Hexagonal Sc2Nb2Al3 from first principles

This crystal was derived from Sc2Ta2Al3 (P6/mmm; itself made from Hf4Al3 by substitution) by replacing Ta by Nb.

Method
VASP relaxed the cell in PBEsol, with PBE PAW potentials (Al, Sc_sv, Nb_sv), a 450 eV cutoff, Gaussian smearing of 0.1 eV. A copy was also relaxed with the machine-learned potential PET-MAD-S 1.6.

Computing times, on virtual CPUs of a shared server
Method | k-points | One run
PBEsol (VASP) | 8×8×7 | 95 s on 1 CPU
PET-MAD-S 1.6 | n/a | under 1 s on 1 CPU
One run is the wall time to compute the 7-atom cell from scratch, at fixed geometry with those k-points, plus any analysis of its bands, orbitals and charges, which differs between methods.

The density of states is a broadened average over interpolated bands, and can be 20% or more from the value at the Fermi level itself.

Structure
The crystal is hexagonal (P6/mmm). Its primitive cell in fractional coordinates:
a, b, c = 5.258, 5.258, 5.203 Å; α, β, γ = 90°, 90°, 120°
Al 0 0.5 0
Al 0.5 0.5 0
Al 0.5 0 0
Sc 0.6667 0.3333 0.5
Sc 0.3333 0.6667 0.5
Nb 0 0 0.2672
Nb 0 0 0.7328

Properties
Method | Formation energy (eV/atom) | Volume per atom (Å³) | Bulk modulus (GPa) | Density of states at E_F (states/eV per atom)
PBEsol | −0.388 | 17.80 | n/a | 0.64
PET-MAD-S 1.6 | −0.408 | 18.21 | 104 | n/a

It has no band gap in PBEsol, and the states at the Fermi level are mainly Nb d and Sc d.

Stability
At 0 K, PET-MAD-S 1.6 finds no imaginary vibration in a supercell of 56 atoms.